Relaxed structures: W3MoS2Se6

In W3MoS2Se6, every W atom was replaced by Ti, Nb or Sn. Each began in the structure of W3MoS2Se6, and the atoms and the lattice relaxed within its symmetry.

W3MoS2Se6 (P3m1), relaxed in rev-vdW-DF2 (VASP):
{"group": "P3m1", "cell": {"a": 3.268, "c": 25.802}, "sites": [["Mo", "1b", "1/3", "2/3", 0.6221], ["S", "1b", "1/3", "2/3", 0.9368], ["S", "1c", "2/3", "1/3", 0.563], ["Se", "1b", "1/3", "2/3", 0.3117], ["Se", "1b", "1/3", "2/3", 0.4435], ["Se", "1b", "1/3", "2/3", 0.8112], ["Se", "1c", "2/3", "1/3", 0.057], ["Se", "1c", "2/3", "1/3", 0.1888], ["Se", "1c", "2/3", "1/3", 0.688], ["W", "1b", "1/3", "2/3", 0.1229], ["W", "1c", "2/3", "1/3", 0.3776], ["W", "1c", "2/3", "1/3", 0.8774]]}

Ti3MoS2Se6 (P3m1), held on the lattice of W3MoS2Se6, relaxed in rev-vdW-DF2 (VASP):
{"group": "P3m1", "cell": {"a": 3.268, "c": 25.804}, "sites": [["Mo", "1b", "1/3", "2/3", 0.6218], ["S", "1b", "1/3", "2/3", 0.9359], ["S", "1c", "2/3", "1/3", 0.563], ["Se", "1b", "1/3", "2/3", 0.3124], ["Se", "1b", "1/3", "2/3", 0.4427], ["Se", "1b", "1/3", "2/3", 0.8123], ["Se", "1c", "2/3", "1/3", 0.0572], ["Se", "1c", "2/3", "1/3", 0.1876], ["Se", "1c", "2/3", "1/3", 0.6879], ["Ti", "1b", "1/3", "2/3", 0.1224], ["Ti", "1c", "2/3", "1/3", 0.3776], ["Ti", "1c", "2/3", "1/3", 0.8793]]}
